Relaxed structures: Li2MgCoF6

In Li2MgCoF6, one Li atom in 8 (6-fold site) was replaced by Na, Zn or Pb. All runs used one cell of 40 atoms, in which the atoms and the lattice relaxed.

Li2MgCoF6 (R3), spin-polarized, relaxed in r2SCAN:
{"group": "R3", "cell": {"a": 5.049, "c": 13.697}, "sites": [["Co", "3a", 0, 0, 0.2915], ["F", "9b", 0.008, 0.691, 0.3893], ["F", "9b", 0.0293, 0.3617, 0.5545], ["Li", "3a", 0, 0, 0.4997], ["Li", "3a", 0, 0, 0.9998], ["Mg", "3a", 0, 0, 0.7931]]}

Li2MgCoF6 (R3), spin-polarized, relaxed in r2SCAN+rVV10:
{"group": "R3", "cell": {"a": 5.028, "c": 13.629}, "sites": [["Co", "3a", 0, 0, 0.7088], ["F", "9b", 0.0031, 0.3061, 0.1119], ["F", "9b", 0.0233, 0.6729, 0.277], ["Li", "3a", 0, 0, 0.0007], ["Li", "3a", 0, 0, 0.5011], ["Mg", "3a", 0, 0, 0.207]]}

Na substituting for Li (6-fold site) in Li2MgCoF6 (R3), 1 in 8, spin-polarized, relaxed in r2SCAN:
{"group": "R3", "cell": {"a": 10.192, "c": 13.764}, "sites": [["Co", "3a", 0, 0, 0.7093], ["Co", "9b", 0.1683, 0.8304, 0.0414], ["F", "9b", 0.003, 0.1556, 0.6108], ["F", "9b", 0.003, 0.3511, 0.1099], ["F", "9b", 0.0032, 0.8456, 0.1154], ["F", "9b", 0.0036, 0.6781, 0.947], ["F", "9b", 0.0127, 0.2004, 0.9397], ["F", "9b", 0.0144, 0.8341, 0.4463], ["F", "9b", 0.1693, 0.6816, 0.4491], ["F", "9b", 0.1701, 0.0105, 0.2787], ["Li", "3a", 0, 0, 0.501], ["Li", "9b", 0.0012, 0.4971, 0.4993], ["Li", "9b", 0.1652, 0.3333, 0.3314], ["Mg", "3a", 0, 0, 0.207], ["Mg", "9b", 0.0047, 0.5021, 0.2059], ["Na", "3a", 0, 0, 0.9953]]}

Na substituting for Li (6-fold site) in Li2MgCoF6 (R3), 1 in 8, spin-polarized, relaxed in PBEsol:
{"group": "R3", "cell": {"a": 10.218, "c": 13.792}, "sites": [["Co", "3a", 0, 0, 0.7088], ["Co", "9b", 0.1684, 0.8304, 0.0408], ["F", "9b", 0.0034, 0.155, 0.6112], ["F", "9b", 0.004, 0.6791, 0.9476], ["F", "9b", 0.0049, 0.3518, 0.11], ["F", "9b", 0.0052, 0.8462, 0.1158], ["F", "9b", 0.013, 0.8321, 0.4466], ["F", "9b", 0.0135, 0.2018, 0.9398], ["F", "9b", 0.1706, 0.0115, 0.2792], ["F", "9b", 0.1711, 0.6822, 0.4492], ["Li", "3a", 0, 0, 0.4998], ["Li", "9b", 0.0001, 0.4986, 0.9979], ["Li", "9b", 0.0012, 0.4971, 0.4982], ["Mg", "3a", 0, 0, 0.2073], ["Mg", "9b", 0.0048, 0.5023, 0.2061], ["Na", "3a", 0, 0, 0.9946]]}

Na substituting for Li (6-fold site) in Li2MgCoF6 (R3), 1 in 8, spin-polarized, relaxed in r2SCAN+rVV10:
{"group": "R3", "cell": {"a": 10.151, "c": 13.7}, "sites": [["Co", "3a", 0, 0, 0.7094], ["Co", "9b", 0.1683, 0.8304, 0.0417], ["F", "9b", 0.0018, 0.3504, 0.1095], ["F", "9b", 0.002, 0.1552, 0.6104], ["F", "9b", 0.0025, 0.8451, 0.1154], ["F", "9b", 0.0038, 0.6777, 0.9468], ["F", "9b", 0.0128, 0.1999, 0.9396], ["F", "9b", 0.015, 0.8352, 0.4459], ["F", "9b", 0.1683, 0.6812, 0.4486], ["F", "9b", 0.1705, 0.0101, 0.2784], ["Li", "3a", 0, 0, 0.5018], ["Li", "9b", 0.0009, 0.4971, 0.5], ["Li", "9b", 0.1654, 0.3334, 0.3322], ["Mg", "3a", 0, 0, 0.2072], ["Mg", "9b", 0.0048, 0.5021, 0.2059], ["Na", "3a", 0, 0, 0.9958]]}

Zn substituting for Li (6-fold site) in Li2MgCoF6 (R3), 1 in 8, spin-polarized, relaxed in r2SCAN:
{"group": "R3", "cell": {"a": 10.161, "c": 13.814}, "sites": [["Co", "3a", 0, 0, 0.7085], ["Co", "9b", 0.1689, 0.3408, 0.0424], ["F", "9b", 0.0029, 0.1759, 0.9437], ["F", "9b", 0.0044, 0.657, 0.6092], ["F", "9b", 0.0046, 0.1592, 0.6106], ["F", "9b", 0.0167, 0.3363, 0.4468], ["F", "9b", 0.0178, 0.8393, 0.4454], ["F", "9b", 0.1491, 0.1479, 0.1115], ["F", "9b", 0.1649, 0.6803, 0.4468], ["F", "9b", 0.1674, 0.4924, 0.9419], ["Li", "3a", 0, 0, 0.5028], ["Li", "9b", 0.1665, 0.3334, 0.8333], ["Li", "9b", 0.1671, 0.8312, 0.3328], ["Mg", "3a", 0, 0, 0.2134], ["Mg", "9b", 0.0046, 0.5043, 0.2045], ["Zn", "3a", 0, 0, 0.0056]]}

Zn substituting for Li (6-fold site) in Li2MgCoF6 (R3), 1 in 8, spin-polarized, relaxed in PBEsol:
{"group": "R3", "cell": {"a": 10.184, "c": 13.836}, "sites": [["Co", "3a", 0, 0, 0.7081], ["Co", "9b", 0.1687, 0.3405, 0.0416], ["F", "9b", 0.0006, 0.8515, 0.1117], ["F", "9b", 0.0031, 0.1762, 0.9442], ["F", "9b", 0.0044, 0.6557, 0.6097], ["F", "9b", 0.0055, 0.1592, 0.6109], ["F", "9b", 0.015, 0.3339, 0.4468], ["F", "9b", 0.0156, 0.8369, 0.4456], ["F", "9b", 0.166, 0.6811, 0.4468], ["F", "9b", 0.1675, 0.4918, 0.9426], ["Li", "3a", 0, 0, 0.5024], ["Li", "9b", 0.0003, 0.4998, 0.4984], ["Li", "9b", 0.1674, 0.8306, 0.3327], ["Mg", "3a", 0, 0, 0.214], ["Mg", "9b", 0.0046, 0.5047, 0.2047], ["Zn", "3a", 0, 0, 0.0058]]}

Zn substituting for Li (6-fold site) in Li2MgCoF6 (R3), 1 in 8, spin-polarized, relaxed in r2SCAN+rVV10:
{"group": "R3", "cell": {"a": 10.119, "c": 13.743}, "sites": [["Co", "3a", 0, 0, 0.7088], ["Co", "9b", 0.1689, 0.3406, 0.0428], ["F", "9b", 0.0036, 0.1763, 0.9432], ["F", "9b", 0.0037, 0.1586, 0.6104], ["F", "9b", 0.004, 0.6571, 0.6091], ["F", "9b", 0.0171, 0.3376, 0.4464], ["F", "9b", 0.0188, 0.8406, 0.4448], ["F", "9b", 0.1499, 0.1478, 0.1115], ["F", "9b", 0.1642, 0.6797, 0.4466], ["F", "9b", 0.1666, 0.492, 0.9416], ["Li", "3a", 0, 0, 0.5033], ["Li", "9b", 0.1666, 0.3335, 0.8344], ["Li", "9b", 0.1667, 0.8312, 0.3334], ["Mg", "3a", 0, 0, 0.2136], ["Mg", "9b", 0.0048, 0.5041, 0.2046], ["Zn", "3a", 0, 0, 0.0054]]}

Pb substituting for Li (6-fold site) in Li2MgCoF6 (R3), 1 in 8, spin-polarized, relaxed in r2SCAN:
{"group": "R3", "cell": {"a": 10.415, "c": 13.784}, "sites": [["Co", "3a", 0, 0, 0.7135], ["Co", "9b", 0.1733, 0.8246, 0.0407], ["F", "9b", 0.0034, 0.2246, 0.9448], ["F", "9b", 0.0041, 0.6705, 0.6221], ["F", "9b", 0.0052, 0.8478, 0.1097], ["F", "9b", 0.0079, 0.3645, 0.1077], ["F", "9b", 0.0117, 0.8366, 0.4484], ["F", "9b", 0.151, 0.0009, 0.6107], ["F", "9b", 0.1669, 0.013, 0.2718], ["F", "9b", 0.17, 0.1624, 0.8065], ["Li", "3a", 0, 0, 0.51], ["Li", "9b", 0.0025, 0.4899, 0.9913], ["Li", "9b", 0.1549, 0.3402, 0.825], ["Mg", "3a", 0, 0, 0.2003], ["Mg", "9b", 0.0187, 0.5148, 0.2074], ["Pb", "3a", 0, 0, 0.9554]]}

Pb substituting for Li (6-fold site) in Li2MgCoF6 (R3), 1 in 8, spin-polarized, relaxed in PBEsol:
{"group": "R3", "cell": {"a": 10.43, "c": 13.79}, "sites": [["Co", "3a", 0, 0, 0.7133], ["Co", "9b", 0.1727, 0.8255, 0.0398], ["F", "9b", 0.0011, 0.1496, 0.613], ["F", "9b", 0.0028, 0.224, 0.9444], ["F", "9b", 0.0038, 0.669, 0.6213], ["F", "9b", 0.004, 0.8473, 0.1098], ["F", "9b", 0.0095, 0.366, 0.1078], ["F", "9b", 0.0096, 0.8342, 0.4488], ["F", "9b", 0.1662, 0.1589, 0.8052], ["F", "9b", 0.1681, 0.0136, 0.2717], ["Li", "3a", 0, 0, 0.5072], ["Li", "9b", 0.0041, 0.4905, 0.9907], ["Li", "9b", 0.1535, 0.3398, 0.8256], ["Mg", "3a", 0, 0, 0.201], ["Mg", "9b", 0.0179, 0.5153, 0.2072], ["Pb", "3a", 0, 0, 0.9598]]}

Pb substituting for Li (6-fold site) in Li2MgCoF6 (R3), 1 in 8, spin-polarized, relaxed in r2SCAN+rVV10:
{"group": "R3", "cell": {"a": 10.372, "c": 13.704}, "sites": [["Co", "3a", 0, 0, 0.7134], ["Co", "9b", 0.1734, 0.825, 0.041], ["F", "9b", 0.003, 0.2246, 0.9451], ["F", "9b", 0.0041, 0.6703, 0.6219], ["F", "9b", 0.0043, 0.8472, 0.1099], ["F", "9b", 0.0069, 0.3636, 0.1078], ["F", "9b", 0.0127, 0.8379, 0.4475], ["F", "9b", 0.1517, 0.0022, 0.6101], ["F", "9b", 0.167, 0.0122, 0.2719], ["F", "9b", 0.1701, 0.6741, 0.4725], ["Li", "3a", 0, 0, 0.5097], ["Li", "9b", 0.0026, 0.4908, 0.9921], ["Li", "9b", 0.1554, 0.3404, 0.8256], ["Mg", "3a", 0, 0, 0.2006], ["Mg", "9b", 0.019, 0.5147, 0.2074], ["Pb", "3a", 0, 0, 0.9553]]}
